Relaxed structures: PtPdSe2S2

Films of PtPdSe2S2 with (010) faces were cut to different thicknesses. Each has the bulk's composition, and bare surfaces. Indices refer to the conventional cell of the ordered crystal (P21/c). The in-plane lattice was held at the bulk's, and all atoms relaxed.

PtPdSe2S2 (P21/c), relaxed in LDA (GPAW):
{"group": "P2_1/c", "cell": {"a": 7.728, "b": 5.486, "c": 5.617, "beta": 91.43}, "sites": [["Pd", "2d", 0.5, 0, 0.5], ["Pt", "2a", 0, 0, 0], ["S", "4e", 0.0769, 0.6108, 0.1186], ["Se", "4e", 0.3944, 0.1046, 0.1117]]}

The (010) surface of PtPdSe2S2 (P21/c), 5.6 Å film, relaxed in LDA (GPAW):
12
Lattice="5.6165 -0.0345 0 -0.1437 7.7278 0 0 0 16.9895" pbc="T T F"
S 2.204 6.945 6.502
Se 0.564 2.999 6.853
Pd 2.182 4.76 7.093
Pt 0.082 7.164 7.314
Se 4.727 4.774 7.355
S 3.779 0.32 7.651
S 0.971 0.337 9.338
Se 1.919 4.791 9.634
Pt 2.89 7.146 9.675
Pd 4.99 4.743 9.897
Se 3.373 2.982 10.136
S 5.012 6.927 10.487

The (010) surface of PtPdSe2S2 (P21/c), 8.3 Å film, relaxed in LDA (GPAW):
18
Lattice="5.6165 -0.0345 0 -0.1437 7.7278 0 0 0 19.7655" pbc="T T F"
Se 0.975 2.761 6.494
S 1.918 5.917 6.904
Se 4.876 4.106 7.468
Pt 5.466 6.455 7.641
S 3.341 7.304 7.673
Pd 2.298 4.019 8.108
S 0.595 0.457 9.09
Se 3.411 2.428 9.597
Pt 2.808 -0.017 9.883
Pd -0.072 3.864 9.883
Se 2.061 5.266 10.169
S 4.878 7.237 10.676
Pd 3.175 3.674 11.658
S 2.132 0.389 12.093
Pt 0.007 1.238 12.125
Se 0.597 3.587 12.298
S 3.554 1.777 12.861
Se 4.498 4.932 13.272

The (010) surface of PtPdSe2S2 (P21/c), 11.1 Å film, relaxed in LDA (GPAW):
24
Lattice="5.6165 -0.0345 0 -0.1437 7.7278 0 0 0 22.5416" pbc="T T F"
Se 0.718 2.871 6.568
S 2.062 6.593 6.759
Pd 2.42 4.398 7.1
Se 4.824 4.536 7.454
Pt 0.004 6.909 7.642
S 3.664 0.112 7.693
S 0.763 0.838 9.157
Se 1.951 4.93 9.427
Pd 5.406 3.977 9.824
Pt 2.891 0.266 9.868
Se 3.217 3.233 10.476
S 4.917 7.496 10.543
S 2.109 7.514 11.999
Se 0.408 3.251 12.065
Pt 0.083 0.283 12.673
Pd 2.598 3.995 12.717
Se 4.759 4.913 13.115
S 3.571 0.82 13.385
S 0.855 0.129 14.849
Pt 2.813 6.892 14.899
Se 2.016 4.553 15.088
Pd 5.228 4.38 15.442
S 4.87 6.576 15.782
Se 3.526 2.854 15.974
